Relaxed structures: Hf3SnS8

In Hf3SnS8, every S atom was replaced by O, Se or Te. Each began in the structure of Hf3SnS8, and the atoms and the lattice relaxed within its symmetry.

Hf3SnO8 (P-3m1), relaxed in PBE+D3(BJ) (VASP):
{"group": "P-3m1", "cell": {"a": 3.226, "c": 18.461}, "sites": [["Hf", "1b", 0, 0, 0.5], ["Hf", "2c", 0, 0, 0.249], ["O", "2d", "1/3", "2/3", 0.0547], ["O", "2d", "1/3", "2/3", 0.3014], ["O", "2d", "1/3", "2/3", 0.5523], ["O", "2d", "1/3", "2/3", 0.8033], ["Sn", "1a", 0, 0, 0]]}

Hf3SnSe8 (P-3m1), relaxed in PBE+D3(BJ) (VASP):
{"group": "P-3m1", "cell": {"a": 3.743, "c": 24.369}, "sites": [["Hf", "1b", 0, 0, 0.5], ["Hf", "2c", 0, 0, 0.2512], ["Se", "2d", "1/3", "2/3", 0.0667], ["Se", "2d", "1/3", "2/3", 0.3157], ["Se", "2d", "1/3", "2/3", 0.5645], ["Se", "2d", "1/3", "2/3", 0.8134], ["Sn", "1a", 0, 0, 0]]}

Hf3SnTe8 (P-3m1), relaxed in PBE+D3(BJ) (VASP):
{"group": "P-3m1", "cell": {"a": 3.942, "c": 26.163}, "sites": [["Hf", "1b", 0, 0, 0.5], ["Hf", "2c", 0, 0, 0.2517], ["Sn", "1a", 0, 0, 0], ["Te", "2d", "1/3", "2/3", 0.0701], ["Te", "2d", "1/3", "2/3", 0.3192], ["Te", "2d", "1/3", "2/3", 0.5674], ["Te", "2d", "1/3", "2/3", 0.8157]]}

Hf3SnSe8 (P-3m1), held on the lattice of Hf3SnS8, relaxed in PBE+D3(BJ) (VASP):
{"group": "P-3m1", "cell": {"a": 3.615, "c": 23.103}, "sites": [["Hf", "1b", 0, 0, 0.5], ["Hf", "2c", 0, 0, 0.2507], ["Se", "2d", "1/3", "2/3", 0.071], ["Se", "2d", "1/3", "2/3", 0.3201], ["Se", "2d", "1/3", "2/3", 0.5694], ["Se", "2d", "1/3", "2/3", 0.8188], ["Sn", "1a", 0, 0, 0]]}
